Relaxed structures: Al2S3

Biaxial strain was applied to Al2S3 in the (0001) plane. Positive strain is tensile. The atoms and the rest of the lattice relaxed, so that the only stress is the imposed one.

Al2S3 (R-3c), -3% biaxial strain in the (0001) plane, relaxed in PBE (VASP):
{"group": "R-3c", "cell": {"a": 5.891, "c": 16.747}, "sites": [["Al", "12c", 0, 0, 0.1531], ["S", "18e", 0, 0.3087, 0.25]]}

Al2S3 (R-3c), -1.5% biaxial strain in the (0001) plane, relaxed in PBE (VASP):
{"group": "R-3c", "cell": {"a": 5.982, "c": 16.6}, "sites": [["Al", "12c", 0, 0, 0.1521], ["S", "18e", 0, 0.3071, 0.75]]}

Al2S3 (R-3c), +1.5% biaxial strain in the (0001) plane, relaxed in PBE (VASP):
{"group": "R-3c", "cell": {"a": 6.164, "c": 16.314}, "sites": [["Al", "12c", 0, 0, 0.1508], ["S", "18e", 0, 0.3047, 0.75]]}
